Computed properties of GaAl5N5Sb (P3m1)

GaAl5N5Sb was built from GaAl5As5Sb (P3m1; itself made from AlAs by substitution) by replacing As by N.

Structure relaxed by r2SCAN in our DFT code. Relaxed separately: PBEsol (our DFT code) and the machine-learned potential PET-OMat-S.

Computing times, on virtual CPUs of a shared AMD EPYC server
Method | k-points | One run
r2SCAN (our DFT code) | 11×11×2 | 38 s on 1 CPU
r2SCAN (VASP) | 11×11×2 | not given
PBEsol (our DFT code) | 11×11×2 | 39 s on 1 CPU
SCAN (VASP) | 11×11×2 | not given
HISS (our DFT code) | 6×6×1 | 58 s on 1 CPU
HSE06 (our DFT code) | 10×10×2 | 2.1 min on 4 CPUs
PET-OMat-S | n/a | under 1 s on 1 CPU
One run is the wall time to compute the 12-atom cell from scratch, at fixed geometry with those k-points, plus any analysis of its bands, orbitals and charges, which differs between methods.

An atom moved by 1.3 Å as the cell relaxed, so its bonds may not be those that it was built with. A machine-learned potential finds that this structure, once disturbed, distorts and gains at least 15 meV per atom. The density of states is a broadened average over interpolated bands, and can be 20% or more from the value at the Fermi level itself.

The crystal is trigonal (P3m1). Its primitive cell in extended XYZ format, in Å:
12
Lattice="3.1053 0 0 -1.5526 2.6893 0 0 0 18.9621" pbc="T T T"
Al 0 0 1.121
Al 1.553 0.896 17.569
Al 0 0 8.678
Al 1.553 0.896 6.162
Al 0 1.793 3.642
Ga 0 1.793 11.274
N 1.553 0.896 0.51
N 0 0 10.556
N 1.553 0.896 8.051
N 0 1.793 5.531
N 0 0 3.011
Sb 0 1.793 13.964

At 0 K, PBEsol finds it unstable against strain.

Property | r2SCAN | PBEsol | PET-OMat-S
Formation energy (eV/atom) | −1.109 | −1.006 | −0.983
Volume per atom (Å³) | 13.20 | 12.76 | 14.05
Density of states within 0.4 eV of E_F (states/eV per atom) | 0.09 | 0.09 | n/a
Highest phonon at Γ (cm⁻¹) | n/a | 829 | 807

It has no band gap in r2SCAN. It has none in HSE06 either. mBEEF in the program VASP has no result, as its relaxation didn't settle in 14 steps.